Trigonal Sn2HgSeTe2 from first principles

This crystal was modelled from Sn2GeSeTe2 (P3m1; itself made from Sn2GeTe3 by substitution) by replacing Ge by Hg.

Our DFT code relaxed the cell in PBE, with our DFT code's soft PAW datasets, plane waves to 420 eV, Gaussian smearing of 0.1 eV. A copy was also relaxed with the machine-learned potential PET-OMat-S and AM05 (VASP).

Computing times, on virtual CPUs of a shared Intel Xeon (Granite Rapids) server
Method | k-points | One run
PBE (our DFT code) | 10×10×4 | 1.8 min on 1 CPU
AM05 (VASP) | 10×10×4 | not given
rSCAN (VASP) | 10×10×4 | not given
HSE06 (our DFT code) | 6×6×2 | 93 s on 4 CPUs
PET-OMat-S | n/a | under 1 s on 1 CPU
One run is the wall time to compute the 6-atom cell from scratch, at fixed geometry with those k-points, plus any analysis of its bands, orbitals and charges, which differs between methods.

A machine-learned potential finds that this structure, once disturbed, distorts and gains at least 36 meV per atom. The density of states is a broadened average over interpolated bands, and can be 20% or more from the value at the Fermi level itself.

data_Sn2HgSeTe2
_symmetry_space_group_name_H-M 'P3m1'
_symmetry_Int_Tables_number 156
_cell_length_a 4.408
_cell_length_b 4.408
_cell_length_c 10.644
_cell_angle_alpha 90
_cell_angle_beta 90
_cell_angle_gamma 120
loop_
_atom_site_label
_atom_site_fract_x
_atom_site_fract_y
_atom_site_fract_z
Hg1 0 0 0.5085
Se1 0.6667 0.3333 0.6676
Sn1 0.3333 0.6667 0.8116
Sn2 0.6667 0.3333 0.1715
Te1 0.3333 0.6667 0.3452
Te2 0 0 0.9956

Formation energy (eV/atom): PBE gives −0.215, PET-OMat-S gives −0.228
Volume per atom (Å³): PBE gives 29.84, PET-OMat-S gives 29.84, AM05 gives 28.22
Density of states at E_F (states/eV per atom): PBE gives 0.40, AM05 gives 0.42
Highest phonon at Γ (cm⁻¹): PBE gives 119, PET-OMat-S gives 120

It has no band gap in PBE.

At 0 K, PBE finds it unstable against strain.